Relaxed structures: TiNbZn2

In TiNbZn2, every Zn atom was replaced by Cu, Ga or In. Each began in the structure of TiNbZn2, and the atoms and the lattice relaxed within its symmetry.

TiNbZn2 (P4/mmm), relaxed in AM05 (VASP):
{"group": "P4/mmm", "cell": {"a": 3.954, "c": 3.883}, "sites": [["Nb", "1c", 0.5, 0.5, 0], ["Ti", "1a", 0, 0, 0], ["Zn", "2e", 0, 0.5, 0.5]]}

TiNbZn2 (P4/mmm), relaxed in r2SCAN+D3(BJ) (our DFT code):
{"group": "P4/mmm", "cell": {"a": 3.955, "c": 3.876}, "sites": [["Nb", "1c", 0.5, 0.5, 0], ["Ti", "1a", 0, 0, 0], ["Zn", "2e", 0, 0.5, 0.5]]}

TiNbCu2 (P4/mmm), relaxed in PBEsol (our DFT code):
{"group": "P4/mmm", "cell": {"a": 3.804, "c": 3.879}, "sites": [["Cu", "2e", 0, 0.5, 0.5], ["Nb", "1c", 0.5, 0.5, 0], ["Ti", "1a", 0, 0, 0]]}

TiNbCu2 (P4/mmm), relaxed in AM05 (VASP):
{"group": "P4/mmm", "cell": {"a": 3.811, "c": 3.887}, "sites": [["Cu", "2e", 0, 0.5, 0.5], ["Nb", "1c", 0.5, 0.5, 0], ["Ti", "1a", 0, 0, 0]]}

TiNbCu2 (P4/mmm), relaxed in r2SCAN+D3(BJ) (our DFT code):
{"group": "P4/mmm", "cell": {"a": 3.802, "c": 3.882}, "sites": [["Cu", "2e", 0, 0.5, 0.5], ["Nb", "1c", 0.5, 0.5, 0], ["Ti", "1a", 0, 0, 0]]}

TiNbGa2 (P4/mmm), relaxed in PBEsol (our DFT code):
{"group": "P4/mmm", "cell": {"a": 3.935, "c": 4.004}, "sites": [["Ga", "2e", 0, 0.5, 0.5], ["Nb", "1c", 0.5, 0.5, 0], ["Ti", "1a", 0, 0, 0]]}

TiNbGa2 (P4/mmm), relaxed in AM05 (VASP):
{"group": "P4/mmm", "cell": {"a": 3.936, "c": 4.007}, "sites": [["Ga", "2e", 0, 0.5, 0.5], ["Nb", "1c", 0.5, 0.5, 0], ["Ti", "1a", 0, 0, 0]]}

TiNbGa2 (P4/mmm), relaxed in r2SCAN+D3(BJ) (our DFT code):
{"group": "P4/mmm", "cell": {"a": 3.942, "c": 4.002}, "sites": [["Ga", "2e", 0, 0.5, 0.5], ["Nb", "1c", 0.5, 0.5, 0], ["Ti", "1a", 0, 0, 0]]}

TiNbIn2 (P4/mmm), relaxed in PBEsol (our DFT code):
{"group": "P4/mmm", "cell": {"a": 4.127, "c": 4.367}, "sites": [["In", "2e", 0, 0.5, 0.5], ["Nb", "1c", 0.5, 0.5, 0], ["Ti", "1a", 0, 0, 0]]}

TiNbIn2 (P4/mmm), relaxed in AM05 (VASP):
{"group": "P4/mmm", "cell": {"a": 4.129, "c": 4.364}, "sites": [["In", "2e", 0, 0.5, 0.5], ["Nb", "1c", 0.5, 0.5, 0], ["Ti", "1a", 0, 0, 0]]}

TiNbIn2 (P4/mmm), relaxed in r2SCAN+D3(BJ) (our DFT code):
{"group": "P4/mmm", "cell": {"a": 4.135, "c": 4.389}, "sites": [["In", "2e", 0, 0.5, 0.5], ["Nb", "1c", 0.5, 0.5, 0], ["Ti", "1a", 0, 0, 0]]}

TiNbCu2 (P4/mmm), held on the lattice of TiNbZn2, relaxed in r2SCAN (our DFT code):
{"group": "P4/mmm", "cell": {"a": 3.982, "c": 3.903}, "sites": [["Cu", "2e", 0, 0.5, 0.5], ["Nb", "1c", 0.5, 0.5, 0], ["Ti", "1a", 0, 0, 0]]}

TiNbCu2 (P4/mmm), held on the lattice of TiNbZn2, relaxed in PBEsol (our DFT code):
{"group": "P4/mmm", "cell": {"a": 3.947, "c": 3.88}, "sites": [["Cu", "2e", 0, 0.5, 0.5], ["Nb", "1c", 0.5, 0.5, 0], ["Ti", "1a", 0, 0, 0]]}

TiNbCu2 (P4/mmm), held on the lattice of TiNbZn2, relaxed in AM05 (VASP):
{"group": "P4/mmm", "cell": {"a": 3.954, "c": 3.883}, "sites": [["Cu", "2e", 0, 0.5, 0.5], ["Nb", "1c", 0.5, 0.5, 0], ["Ti", "1a", 0, 0, 0]]}

TiNbCu2 (P4/mmm), held on the lattice of TiNbZn2, relaxed in r2SCAN+D3(BJ) (our DFT code):
{"group": "P4/mmm", "cell": {"a": 3.955, "c": 3.876}, "sites": [["Cu", "2e", 0, 0.5, 0.5], ["Nb", "1c", 0.5, 0.5, 0], ["Ti", "1a", 0, 0, 0]]}
